Relaxed structures: Mo2C

One point defect at a time was put into Mo2C: C vacancy; Mo vacancy; O interstitial. The perfect cell has 24 atoms. Its lattice was held, and the atoms relaxed.

Mo2C (Pnnm), relaxed in r2SCAN:
{"group": "Pnnm", "cell": {"a": 4.695, "b": 5.248, "c": 3.018}, "sites": [["C", "2a", 0, 0, 0], ["Mo", "4g", 0.2414, 0.6553, 0]]}

Mo2C (Pnnm), relaxed in PBEsol:
{"group": "Pnnm", "cell": {"a": 4.678, "b": 5.207, "c": 3.0}, "sites": [["C", "2a", 0, 0, 0], ["Mo", "4g", 0.242, 0.656, 0]]}

A neutral C vacancy in Mo2C (Pnnm), 24-atom cell, relaxed in r2SCAN:
{"group": "C2/m", "cell": {"a": 9.391, "b": 12.072, "c": 7.042, "beta": 131.82}, "sites": [["C", "2b", 0, 0.5, 0], ["C", "4g", 0, 0.247, 0], ["C", "4h", 0, 0.1247, 0.5], ["C", "4h", 0, 0.3763, 0.5], ["Mo", "4i", 0.2066, 0, 0.6516], ["Mo", "4i", 0.2128, 0.5, 0.6668], ["Mo", "8j", 0.0523, 0.1209, 0.8453], ["Mo", "8j", 0.0534, 0.3744, 0.8471], ["Mo", "8j", 0.2075, 0.2512, 0.6591]]}

A neutral C vacancy in Mo2C (Pnnm), 24-atom cell, relaxed in PBEsol:
{"group": "C2/m", "cell": {"a": 9.357, "b": 12.0, "c": 7.0, "beta": 131.94}, "sites": [["C", "2b", 0, 0.5, 0], ["C", "4g", 0, 0.2468, 0], ["C", "4h", 0, 0.1248, 0.5], ["C", "4h", 0, 0.3766, 0.5], ["Mo", "4i", 0.2068, 0, 0.6526], ["Mo", "4i", 0.2128, 0.5, 0.6674], ["Mo", "8j", 0.0513, 0.1209, 0.8441], ["Mo", "8j", 0.0525, 0.3743, 0.8461], ["Mo", "8j", 0.2075, 0.2512, 0.6596]]}

A neutral Mo vacancy in Mo2C (Pnnm), 24-atom cell, relaxed in r2SCAN:
23
Lattice="-4.6953 5.2478 0 -4.6953 -5.2478 0 4.6953 0 6.0359" pbc="T T T"
C -4.662 -5.211 0
Mo -5.953 -1.73 0
C -4.699 -0.035 0
Mo -3.581 1.778 0
Mo -5.901 3.393 0
C -2.353 -2.638 1.524
Mo -3.427 -0.807 1.511
Mo -5.913 0.814 1.529
Mo -1.227 0.774 1.464
C -2.357 2.607 1.505
Mo -3.485 4.447 1.486
Mo -3.536 -3.409 3.011
C -4.699 0.037 3.021
C -0.003 0.037 3.015
Mo -3.536 1.838 3.025
Mo -1.085 3.422 2.98
Mo -1.085 -1.826 3.056
C -2.357 -2.641 4.531
Mo 1.268 -0.807 4.525
Mo -1.217 0.814 4.507
C -2.353 2.61 4.512
Mo -1.227 -4.474 4.572
Mo -3.485 -0.801 4.55

A neutral Mo vacancy in Mo2C (Pnnm), 24-atom cell, relaxed in PBEsol:
23
Lattice="-4.6783 5.2074 0 -4.6783 -5.2074 0 4.6783 0 5.9999" pbc="T T T"
C -4.635 -5.157 0
Mo -5.91 -1.725 0
C -4.684 -0.025 0
Mo -3.559 1.765 0
Mo -5.87 3.377 0
C -2.361 -2.625 1.496
Mo -3.425 -0.811 1.502
Mo -5.886 0.817 1.517
Mo -1.216 0.775 1.461
C -2.342 2.589 1.497
Mo -3.474 4.406 1.48
Mo -3.526 -3.391 2.996
Mo -1.094 -1.804 3.025
C -4.679 0.029 3.003
C -0.001 0.029 2.997
Mo -3.526 1.817 3.004
Mo -1.094 3.404 2.975
Mo -1.216 -4.432 4.539
C -2.342 -2.619 4.503
Mo -3.474 -0.802 4.52
Mo 1.253 -0.811 4.498
Mo -1.208 0.817 4.483
C -2.361 2.582 4.504

A neutral O interstitial in Mo2C (Pnnm), 24-atom cell, relaxed in r2SCAN:
{"group": "C2/m", "cell": {"a": 9.391, "b": 12.072, "c": 7.042, "beta": 131.82}, "sites": [["C", "4f", 0.25, 0.25, 0.5], ["C", "4i", 0.232, 0, 0.4967], ["C", "8j", 0.2478, 0.3755, 0.994], ["Mo", "4i", 0.1763, 0, 0.1386], ["Mo", "4i", 0.1982, 0.5, 0.151], ["Mo", "8j", 0.0361, 0.1297, 0.3418], ["Mo", "8j", 0.0495, 0.3714, 0.3436], ["Mo", "8j", 0.197, 0.2506, 0.1521], ["O", "2d", 0, 0.5, 0.5]]}

A neutral O interstitial in Mo2C (Pnnm), 24-atom cell, relaxed in PBEsol:
{"group": "C2/m", "cell": {"a": 9.357, "b": 12.0, "c": 7.0, "beta": 131.94}, "sites": [["C", "4f", 0.25, 0.25, 0.5], ["C", "4i", 0.2334, 0, 0.4964], ["C", "8j", 0.2478, 0.3753, 0.9943], ["Mo", "4i", 0.1804, 0, 0.1422], ["Mo", "4i", 0.1989, 0.5, 0.1518], ["Mo", "8j", 0.0364, 0.1293, 0.3406], ["Mo", "8j", 0.0493, 0.3723, 0.3428], ["Mo", "8j", 0.1977, 0.2506, 0.1532], ["O", "2d", 0, 0.5, 0.5]]}
